Magnetic moments of Sr2CoIn3 (P63/mmc)

The starting structure is that of Eu2IrGa3 (P63/mmc), with Ir replaced by Co, Ga replaced by In, and Eu replaced by Sr.

Method
VASP relaxed the atoms and the lattice in PBE, with PBE PAW potentials (Co, Sr_sv, In_d), a 520 eV cutoff, Gaussian smearing of 0.1 eV and 5×5×3 k-points along the computed cell's own vectors. The spins are collinear and spin–orbit coupling is left out, so no moment has an orbital part. An atom's moment is the part within a sphere round it, so the atoms' moments needn't add up to the cell's. In a test, such moments on V to Ni lay typically 0.2 to 0.4 μB from measured ordered moments. In a test, a search of spin orders like the one below ended with antiparallel spins for three in four known antiferromagnets, and with parallel ones for seven in eight ferromagnets.

Computing times, on virtual CPUs of a shared server
Method | k-points | Work | Runs | Total CPU time
PBE (VASP) | 5×5×3 | 1 cell of 12 atoms, relaxed | 6 | 6.9 h
A total includes any relaxation, mostly from another method's geometry, and further runs for band edges, spin states, other properties or references, whose cells and meshes can differ.

The PBE formation energy is against the pure elements, each relaxed by the same method, and has no fitted corrections. In a test on known compounds, such values lay typically 0.05 eV per atom from measured enthalpies, and over 0.18 in one case of ten. It doesn't show whether the crystal is stable against other compounds.

Results
Property | Method and value
Net spin moment of the 12-atom cell | PBE gives 1.68 μB
Formation energy | PBE gives −0.195 eV/atom
Volume | PBE gives 26.17 Å³ per atom

In PBE the state given has parallel spins, and no gap or one of under 0.1 eV. Its spins started with sizes of 2.5 μB on Co. The crystal was first relaxed from a start with parallel spins, and two other patterns of signs were then tried at that geometry. The first state is the one given. The nearest other had antiparallel spins that cancel, and lay 2 meV per atom of Co above it. So small a difference leaves the true order open. The relaxation kept the symmetry of the atoms and their starting spins. Any distortions of under 0.02 Å were then averaged out.

Structure
The crystal is hexagonal (P63/mmc). Its 12-atom cell in POSCAR format:
Sr2CoIn3
1.0
6.2412 0 0
-3.1206 5.405 0
0 0 9.3081
Co Sr In
2 4 6
Direct
0 0 0
0 0 0.5
0.3333 0.6667 0.4464
0.6667 0.3333 0.9464
0.3333 0.6667 0.0536
0.6667 0.3333 0.5536
0.8417 0.6833 0.25
0.8417 0.1583 0.25
0.1583 0.8417 0.75
0.3167 0.1583 0.25
0.6833 0.8417 0.75
0.1583 0.3167 0.75

Spin moments in μB, in the same order of atoms:
PBE: 1.18 1.18 −0.02 −0.02 −0.02 −0.02 −0.03 −0.03 −0.03 −0.03 −0.03 −0.03